Crystal record: LaAlOTe2 (Pca21)

This crystal was built from LaGaOSe2 (Pca21) by replacing Se by Te, then replacing Ga by Al.

We optimised the atoms and lattice with plane-wave PBEsol in our DFT code, keeping the symmetry. We then ran G0W0@PBE (VASP) on the result. For comparison we relaxed it with the machine-learned potential MACE-MPA-0.

Computing times, on virtual CPUs of a shared Intel Xeon server
Method | k-points | One run
PBEsol (our DFT code) | 5×3×5 | 3.7 min on 2 CPUs
r2SCAN (our DFT code) | 5×3×5 | 3.6 min on 2 CPUs
HSE06 (our DFT code) | 5×3×5 | 4.1 min on 12 CPUs
G0W0@PBE (VASP) | 2×1×2 | not given
MACE-MPA-0 | n/a | 1.1 s on 1 CPU
One run is the wall time to compute the 20-atom cell from scratch, at fixed geometry with those k-points, plus any analysis of its bands, orbitals and charges, which differs between methods.

The G0W0@PBE gap is rough, as its basis and k-mesh aren't fully converged. Spin-orbit coupling is left out of the properties listed below, though the crystal holds Te.

{"space_group": "Pca21 (No. 29)", "abc_angstrom": [5.953, 13.635, 6.003], "angles": [90, 90, 90], "sites": [["O", "4a", 0.7498, 0.0009, 0.2471], ["Al", "4a", 0.0546, 0.3934, 0.4155], ["Te", "4a", 0.5032, 0.2116, 0.001], ["Te", "4a", 0.0032, 0.5869, 0.4757], ["La", "4a", 0.498, 0.0839, 0.4995]]}

La has 4 O at 2.39 to 2.41 Å; Al has 4 Te at 2.55 to 2.71 Å.

Property | Method and value
Band gap (eV) | PBEsol gives 0.62, G0W0@PBE gives 1.26
Formation energy (eV/atom) | PBEsol gives −1.675, MACE-MPA-0 gives −1.732
Volume per atom (Å³) | PBEsol gives 24.37, MACE-MPA-0 gives 25.23
Bulk modulus (GPa) | MACE-MPA-0 gives 42

In PBEsol the gap is direct; the valence edge is mainly Te p; the conduction edge is mainly Te p and Al s. The hybrid HSE06 in our DFT code disagrees on the band gap, giving 1.61 eV.

At 0 K, PBEsol finds no imaginary vibration at the zone centre.